Relaxed structures: HgZn2S2Te

In HgZn2S2Te, every Zn atom was replaced by Be, Mg or Cd. Each began in the structure of HgZn2S2Te, and the atoms and the lattice relaxed within its symmetry.

HgZn2S2Te (P3m1), relaxed in r2SCAN (VASP):
{"group": "P3m1", "cell": {"a": 4.079, "c": 20.374}, "sites": [["Hg", "1a", 0, 0, 0.5246], ["Hg", "1c", "2/3", "1/3", 0.316], ["S", "1a", 0, 0, 0.1217], ["S", "1a", 0, 0, 0.6479], ["S", "1b", "1/3", "2/3", 0.2677], ["S", "1c", "2/3", "1/3", 0.7942], ["Te", "1b", "1/3", "2/3", 0.9561], ["Te", "1c", "2/3", "1/3", 0.4531], ["Zn", "1a", 0, 0, 0.0078], ["Zn", "1b", "1/3", "2/3", 0.1539], ["Zn", "1b", "1/3", "2/3", 0.8272], ["Zn", "1c", "2/3", "1/3", 0.6798]]}

HgZn2S2Te (P3m1), relaxed in PBEsol (VASP):
{"group": "P3m1", "cell": {"a": 4.049, "c": 20.24}, "sites": [["Hg", "1a", 0, 0, 0.5247], ["Hg", "1c", "2/3", "1/3", 0.3156], ["S", "1a", 0, 0, 0.1222], ["S", "1a", 0, 0, 0.6477], ["S", "1b", "1/3", "2/3", 0.2681], ["S", "1c", "2/3", "1/3", 0.7944], ["Te", "1b", "1/3", "2/3", 0.9561], ["Te", "1c", "2/3", "1/3", 0.4527], ["Zn", "1a", 0, 0, 0.0081], ["Zn", "1b", "1/3", "2/3", 0.1537], ["Zn", "1b", "1/3", "2/3", 0.8269], ["Zn", "1c", "2/3", "1/3", 0.6798]]}

HgBe2S2Te (P3m1), unstable to distortion according to a learned potential, relaxed in PBEsol (VASP):
{"group": "P3m1", "cell": {"a": 3.539, "c": 21.849}, "sites": [["Be", "1a", 0, 0, 0.008], ["Be", "1b", "1/3", "2/3", 0.133], ["Be", "1b", "1/3", "2/3", 0.8397], ["Be", "1c", "2/3", "1/3", 0.7136], ["Hg", "1a", 0, 0, 0.558], ["Hg", "1c", "2/3", "1/3", 0.296], ["S", "1a", 0, 0, 0.1011], ["S", "1a", 0, 0, 0.6873], ["S", "1b", "1/3", "2/3", 0.2264], ["S", "1c", "2/3", "1/3", 0.8137], ["Te", "1b", "1/3", "2/3", 0.9552], ["Te", "1c", "2/3", "1/3", 0.418]]}

HgMg2S2Te (P3m1), relaxed in PBEsol (VASP):
{"group": "P3m1", "cell": {"a": 4.224, "c": 20.594}, "sites": [["Hg", "1a", 0, 0, 0.5172], ["Hg", "1c", "2/3", "1/3", 0.3181], ["Mg", "1a", 0, 0, 0.0127], ["Mg", "1b", "1/3", "2/3", 0.1611], ["Mg", "1b", "1/3", "2/3", 0.8206], ["Mg", "1c", "2/3", "1/3", 0.6695], ["S", "1a", 0, 0, 0.1311], ["S", "1a", 0, 0, 0.64], ["S", "1b", "1/3", "2/3", 0.2802], ["S", "1c", "2/3", "1/3", 0.7886], ["Te", "1b", "1/3", "2/3", 0.9558], ["Te", "1c", "2/3", "1/3", 0.455]]}

HgCd2S2Te (P3m1), relaxed in r2SCAN (VASP):
{"group": "P3m1", "cell": {"a": 4.325, "c": 21.245}, "sites": [["Cd", "1a", 0, 0, 0.0119], ["Cd", "1b", "1/3", "2/3", 0.1652], ["Cd", "1b", "1/3", "2/3", 0.8225], ["Cd", "1c", "2/3", "1/3", 0.6671], ["Hg", "1a", 0, 0, 0.513], ["Hg", "1c", "2/3", "1/3", 0.3217], ["S", "1a", 0, 0, 0.1314], ["S", "1a", 0, 0, 0.6332], ["S", "1b", "1/3", "2/3", 0.2856], ["S", "1c", "2/3", "1/3", 0.7874], ["Te", "1b", "1/3", "2/3", 0.9557], ["Te", "1c", "2/3", "1/3", 0.4555]]}

HgCd2S2Te (P3m1), relaxed in PBEsol (VASP):
{"group": "P3m1", "cell": {"a": 4.284, "c": 21.075}, "sites": [["Cd", "1a", 0, 0, 0.0121], ["Cd", "1b", "1/3", "2/3", 0.1652], ["Cd", "1b", "1/3", "2/3", 0.8226], ["Cd", "1c", "2/3", "1/3", 0.6672], ["Hg", "1a", 0, 0, 0.5131], ["Hg", "1c", "2/3", "1/3", 0.3215], ["S", "1a", 0, 0, 0.1314], ["S", "1a", 0, 0, 0.633], ["S", "1b", "1/3", "2/3", 0.2856], ["S", "1c", "2/3", "1/3", 0.7875], ["Te", "1b", "1/3", "2/3", 0.9556], ["Te", "1c", "2/3", "1/3", 0.4551]]}

HgCd2S2Te (P3m1), held on the lattice of HgZn2S2Te, relaxed in r2SCAN (VASP):
{"group": "P3m1", "cell": {"a": 4.079, "c": 20.375}, "sites": [["Cd", "1a", 0, 0, 0.0137], ["Cd", "1b", "1/3", "2/3", 0.1648], ["Cd", "1b", "1/3", "2/3", 0.8218], ["Cd", "1c", "2/3", "1/3", 0.6673], ["Hg", "1a", 0, 0, 0.5157], ["Hg", "1c", "2/3", "1/3", 0.3211], ["S", "1a", 0, 0, 0.1323], ["S", "1a", 0, 0, 0.6346], ["S", "1b", "1/3", "2/3", 0.2848], ["S", "1c", "2/3", "1/3", 0.7874], ["Te", "1b", "1/3", "2/3", 0.9533], ["Te", "1c", "2/3", "1/3", 0.4531]]}

HgCd2S2Te (P3m1), held on the lattice of HgZn2S2Te, relaxed in PBEsol (VASP):
{"group": "P3m1", "cell": {"a": 4.049, "c": 20.24}, "sites": [["Cd", "1a", 0, 0, 0.0139], ["Cd", "1b", "1/3", "2/3", 0.1646], ["Cd", "1b", "1/3", "2/3", 0.8219], ["Cd", "1c", "2/3", "1/3", 0.6677], ["Hg", "1a", 0, 0, 0.5159], ["Hg", "1c", "2/3", "1/3", 0.3206], ["S", "1a", 0, 0, 0.1323], ["S", "1a", 0, 0, 0.6348], ["S", "1b", "1/3", "2/3", 0.2847], ["S", "1c", "2/3", "1/3", 0.7877], ["Te", "1b", "1/3", "2/3", 0.9532], ["Te", "1c", "2/3", "1/3", 0.4527]]}
